Relaxed structures: Pt3CuAl4

In Pt3CuAl4, one Cu atom in 4 was replaced by Li, Cd or Au. All runs used one cell of 32 atoms, in which the atoms and the lattice relaxed.

Pt3CuAl4 (R3), relaxed in r2SCAN:
{"group": "R3", "cell": {"a": 6.853, "c": 8.415}, "sites": [["Al", "3a", 0, 0, 0.3448], ["Al", "9b", 0.102, 0.397, 0.5516], ["Cu", "3a", 0, 0, 0.6522], ["Pt", "9b", 0.037, 0.7615, 0.116]]}

Li substituting for Cu in Pt3CuAl4 (R3), 1 in 4, relaxed in r2SCAN:
{"group": "R3", "cell": {"a": 13.706, "c": 8.441}, "sites": [["Al", "3a", 0, 0, 0.3425], ["Al", "9b", 0.0023, 0.5011, 0.3445], ["Al", "9b", 0.0176, 0.3832, 0.8856], ["Al", "9b", 0.0204, 0.8823, 0.8905], ["Al", "9b", 0.0325, 0.8146, 0.2179], ["Al", "9b", 0.1853, 0.7198, 0.2152], ["Cu", "9b", 0.1656, 0.3342, 0.9843], ["Li", "3a", 0, 0, 0.6463], ["Pt", "9b", 0.0465, 0.6952, 0.4487], ["Pt", "9b", 0.049, 0.1954, 0.4506], ["Pt", "9b", 0.1401, 0.0197, 0.1174], ["Pt", "9b", 0.153, 0.4554, 0.4489]]}

Li substituting for Cu in Pt3CuAl4 (R3), 1 in 4, relaxed in PBEsol:
{"group": "R3", "cell": {"a": 13.692, "c": 8.41}, "sites": [["Al", "3a", 0, 0, 0.3427], ["Al", "9b", 0.0021, 0.5011, 0.3447], ["Al", "9b", 0.018, 0.383, 0.8856], ["Al", "9b", 0.0206, 0.8823, 0.8898], ["Al", "9b", 0.0319, 0.8143, 0.2179], ["Al", "9b", 0.1856, 0.7192, 0.2155], ["Cu", "9b", 0.1658, 0.3342, 0.9847], ["Li", "3a", 0, 0, 0.6463], ["Pt", "9b", 0.0464, 0.6957, 0.4487], ["Pt", "9b", 0.0487, 0.1958, 0.4505], ["Pt", "9b", 0.1397, 0.0191, 0.1172], ["Pt", "9b", 0.1529, 0.4551, 0.4489]]}

Cd substituting for Cu in Pt3CuAl4 (R3), 1 in 4, relaxed in r2SCAN:
{"group": "R3", "cell": {"a": 13.79, "c": 8.467}, "sites": [["Al", "3a", 0, 0, 0.3315], ["Al", "9b", 0.0032, 0.5018, 0.3441], ["Al", "9b", 0.0164, 0.3827, 0.8855], ["Al", "9b", 0.0197, 0.8781, 0.898], ["Al", "9b", 0.0316, 0.8144, 0.2177], ["Al", "9b", 0.1819, 0.7238, 0.2124], ["Cd", "3a", 0, 0, 0.6535], ["Cu", "9b", 0.1641, 0.3341, 0.9843], ["Pt", "9b", 0.0479, 0.6952, 0.4481], ["Pt", "9b", 0.0498, 0.1954, 0.4475], ["Pt", "9b", 0.1424, 0.0207, 0.1166], ["Pt", "9b", 0.1493, 0.4534, 0.4508]]}

Cd substituting for Cu in Pt3CuAl4 (R3), 1 in 4, relaxed in PBEsol:
{"group": "R3", "cell": {"a": 13.774, "c": 8.434}, "sites": [["Al", "3a", 0, 0, 0.6686], ["Al", "9b", 0.049, 0.35, 0.4476], ["Al", "9b", 0.0566, 0.8489, 0.454], ["Al", "9b", 0.1416, 0.1217, 0.1026], ["Al", "9b", 0.1473, 0.6975, 0.4489], ["Al", "9b", 0.1681, 0.8314, 0.9891], ["Cd", "3a", 0, 0, 0.3467], ["Cu", "9b", 0.0007, 0.4974, 0.3487], ["Pt", "9b", 0.0188, 0.6377, 0.8853], ["Pt", "9b", 0.02, 0.1423, 0.8836], ["Pt", "9b", 0.0298, 0.2134, 0.2159], ["Pt", "9b", 0.1872, 0.471, 0.2192]]}

Au substituting for Cu in Pt3CuAl4 (R3), 1 in 4, relaxed in r2SCAN:
{"group": "R3", "cell": {"a": 13.75, "c": 8.455}, "sites": [["Al", "3a", 0, 0, 0.3388], ["Al", "9b", 0.0009, 0.5006, 0.3447], ["Al", "9b", 0.0189, 0.3849, 0.885], ["Al", "9b", 0.0191, 0.8813, 0.8895], ["Al", "9b", 0.0316, 0.8142, 0.2177], ["Al", "9b", 0.1847, 0.7198, 0.2173], ["Au", "3a", 0, 0, 0.6577], ["Cu", "9b", 0.1668, 0.3339, 0.9855], ["Pt", "9b", 0.0477, 0.1968, 0.4458], ["Pt", "9b", 0.0482, 0.6961, 0.4486], ["Pt", "9b", 0.1389, 0.0192, 0.115], ["Pt", "9b", 0.1441, 0.4495, 0.4521]]}

Au substituting for Cu in Pt3CuAl4 (R3), 1 in 4, relaxed in PBEsol:
{"group": "R3", "cell": {"a": 13.732, "c": 8.427}, "sites": [["Al", "3a", 0, 0, 0.3386], ["Al", "9b", 0.0011, 0.5006, 0.3449], ["Al", "9b", 0.019, 0.3845, 0.885], ["Al", "9b", 0.0193, 0.8813, 0.8894], ["Al", "9b", 0.0309, 0.8138, 0.2179], ["Al", "9b", 0.1848, 0.7197, 0.2173], ["Au", "3a", 0, 0, 0.6567], ["Cu", "9b", 0.1666, 0.3338, 0.9857], ["Pt", "9b", 0.0476, 0.197, 0.4459], ["Pt", "9b", 0.048, 0.6965, 0.4487], ["Pt", "9b", 0.1387, 0.0186, 0.115], ["Pt", "9b", 0.145, 0.4498, 0.4519]]}
